Relaxed structures: InGaTe2

A uniaxial stress strained InGaTe2 along [001]. Positive strain is tensile. Indices refer to the conventional cell of the ordered crystal (I4/mcm). The atoms and the rest of the lattice relaxed, so that the only stress is the imposed one.

InGaTe2 (I4/mcm), +0.8% uniaxial strain along [001], relaxed in PBEsol (VASP):
{"group": "I4/mcm", "cell": {"a": 8.243, "c": 6.732}, "sites": [["Ga", "4b", 0, 0.5, 0.25], ["In", "4a", 0, 0, 0.25], ["Te", "8h", 0.1767, 0.3233, 0.5]]}

InGaTe2 (I4/mcm), +1.6% uniaxial strain along [001], relaxed in PBEsol (VASP):
{"group": "I4/mcm", "cell": {"a": 8.223, "c": 6.786}, "sites": [["Ga", "4b", 0, 0.5, 0.25], ["In", "4a", 0, 0, 0.25], ["Te", "8h", 0.1765, 0.3235, 0.5]]}

InGaTe2 (I4/mcm), +2.4% uniaxial strain along [001], relaxed in PBEsol (VASP) (doubtful):
{"group": "I4/mcm", "cell": {"a": 8.194, "c": 6.839}, "sites": [["Ga", "4b", 0, 0.5, 0.25], ["In", "4a", 0, 0, 0.25], ["Te", "8h", 0.1766, 0.3234, 0.5]]}

InGaTe2 (I4/mcm), +2.4% uniaxial strain along [001], other dimensions held, relaxed in PBEsol (VASP):
{"group": "I4/mcm", "cell": {"a": 8.265, "c": 6.839}, "sites": [["Ga", "4b", 0, 0.5, 0.25], ["In", "4a", 0, 0, 0.25], ["Te", "8h", 0.1752, 0.3248, 0.5]]}
